Relaxed structures: U2Ni2Sn

Films of U2Ni2Sn with (100) faces were cut to different thicknesses. Each has the bulk's composition, and bare surfaces. Indices refer to the conventional cell of the ordered crystal (P4/mbm). The in-plane lattice was held at the bulk's, and all atoms relaxed.

The (100) surface of U2Ni2Sn (P4/mbm), 6.7 Å film, spin-polarized, relaxed in r2SCAN (doubtful):
10
Lattice="6.6995 0 0 0 4.1248 0 0 0 18.2029" pbc="T T F"
U 1.05 2.062 6.343
Ni 5.888 0 6.768
Sn 3.364 0 7.24
Ni 0.948 0 8.344
U 5.498 2.062 8.575
U 2.148 2.062 9.628
Ni 4.298 0 9.859
Sn 0.015 0 10.963
Ni 2.538 0 11.435
U 4.4 2.062 11.859
